Computed properties of SrCdCu2As2 (P-3m1)

This crystal was modelled from SrCaCu2As2 (P-3m1) by replacing Ca by Cd.

Our DFT code relaxed the cell in PBEsol, with our DFT code's soft PAW datasets, plane waves to 420 eV, Gaussian smearing of 0.1 eV. A copy was also relaxed with the machine-learned potential PET-OMat-S, r2SCAN (our DFT code) and the hybrid HSE06 (our DFT code).

Computing times, on virtual CPUs of a shared AMD EPYC server
Method | k-points | One run
PBEsol (our DFT code) | 10×10×5 | 28 s on 1 CPU
TM (VASP) | 10×10×5 | not given
r2SCAN (our DFT code) | 10×10×5 | 30 s on 1 CPU
HSE06 (our DFT code) | 10×10×5 | 52 s on 8 CPUs
PET-OMat-S | n/a | under 1 s on 1 CPU
One run is the wall time to compute the 6-atom cell from scratch, at fixed geometry with those k-points, plus any analysis of its bands, orbitals and charges, which differs between methods.

HSE06 tends to make a metal's bands too wide and its moments too large, so a GGA is often nearer to measurement. The density of states is a broadened average over interpolated bands, and can be 20% or more from the value at the Fermi level itself.

data_SrCdCu2As2
_symmetry_space_group_name_H-M 'P-3m1'
_symmetry_Int_Tables_number 164
_cell_length_a 4.17
_cell_length_b 4.17
_cell_length_c 7.583
_cell_angle_alpha 90
_cell_angle_beta 90
_cell_angle_gamma 120
loop_
_atom_site_label
_atom_site_fract_x
_atom_site_fract_y
_atom_site_fract_z
Cd1 0 0 0.5
Cu1 0.3333 0.6667 0.3184
As1 0.6667 0.3333 0.2601
Sr1 0 0 0

Property | PBEsol | PET-OMat-S | r2SCAN | HSE06
Formation energy (eV/atom) | −0.407 | −0.391 | −0.497 | −0.516
Volume per atom (Å³) | 19.04 | 20.10 | 19.71 | 19.86
Bulk modulus (GPa) | 74 | 66 | 72 | n/a
Density of states at E_F (states/eV per atom) | 0.13 | n/a | 0.10 | n/a
Shear modulus (GPa) | 24 | 22 | 18 | n/a
Debye temperature from elasticity (K) | 232 | 226 | 207 | n/a
Highest phonon at Γ (cm⁻¹) | 196 | 186 | 192 | n/a

It has no band gap in PBEsol.

At 0 K, PBEsol finds no imaginary vibration at the zone centre.